Computed properties of Ga3Al3Te2SeS3 (P31m)

Ga3Al3Te2SeS3 was derived from GaAlTeS (P3m1) by replacing 33.3% of the Te by Se in an ordered pattern.

The geometry is from r2SCAN+D3(BJ) (our DFT code, 500 eV cutoff) under symmetry constraints. Values from the hybrid HSE06+D3(BJ) (our DFT code) and rVV10 (our DFT code) follow a separate relaxation.

Computing times, on virtual CPUs of a shared AMD EPYC server
Method | k-points | One run
r2SCAN+D3(BJ) (our DFT code) | 5×5×3 | 49 s on 1 CPU
r2SCAN+D3(BJ) (GPAW) | 5×5×3 | not given
rVV10 (our DFT code) | 5×5×3 | 41 s on 1 CPU
r2SCAN+rVV10 (VASP) | 5×5×3 | not given
mTASK (VASP) | 5×5×3 | not given
M06-SX (VASP) | 3×3×2 | not given
HSE06+D3(BJ) (our DFT code) | 3×3×2 | 86 s on 1 CPU
One run is the wall time to compute the 12-atom cell from scratch, at fixed geometry with those k-points, plus any analysis of its bands, orbitals and charges, which differs between methods. Semilocal runs correct the energies, forces and stresses of HSE06+D3(BJ) (our DFT code) for a coarse k-mesh, and a single run's time leaves them out.

Spin-orbit coupling is left out of the properties listed below, though the crystal holds Te. The formation energy's elemental references include the S8 molecule. HSE06+D3(BJ) (our DFT code): In tests on layered crystals, this functional made a layer's own lattice about 1% too small, and put the layers about 3% too close. The HSE06+D3(BJ) k-mesh is coarse, which can put its gap about 0.05 eV off.

The crystal is trigonal (P31m). Its primitive cell in fractional coordinates:
a, b, c = 6.547, 6.547, 8.142 Å; α, β, γ = 90°, 90°, 60°
Al 0.0006 0.9994 0.7136
Al 0.3333 0.3339 0.7136
Al 0.6661 0.6667 0.7136
S 0.3333 0.0006 0.6011
S 0.6672 0.3328 0.6011
S 0.9994 0.6667 0.6011
Ga 0.0097 0.9903 0.0162
Ga 0.3333 0.3431 0.0162
Ga 0.6569 0.6667 0.0162
Se 0.3333 0.6667 0.1614
Te 0.6667 0 0.1858
Te 0 0.3333 0.1858

Band gap (eV): r2SCAN+D3(BJ) gives 1.63, HSE06+D3(BJ) gives 1.75, rVV10 gives 0.97
Formation energy (eV/atom): r2SCAN+D3(BJ) gives −0.734, HSE06+D3(BJ) gives −0.711, rVV10 gives −0.664
Volume per atom (Å³): r2SCAN+D3(BJ) gives 25.18, HSE06+D3(BJ) gives 24.04, rVV10 gives 25.96
Bulk modulus (GPa): HSE06+D3(BJ) gives 36, rVV10 gives 30

In r2SCAN+D3(BJ) the gap is indirect. mTASK in the program VASP disagrees on the band gap, giving 2.42 eV.

At 0 K, r2SCAN+D3(BJ) finds no imaginary vibration at the zone centre.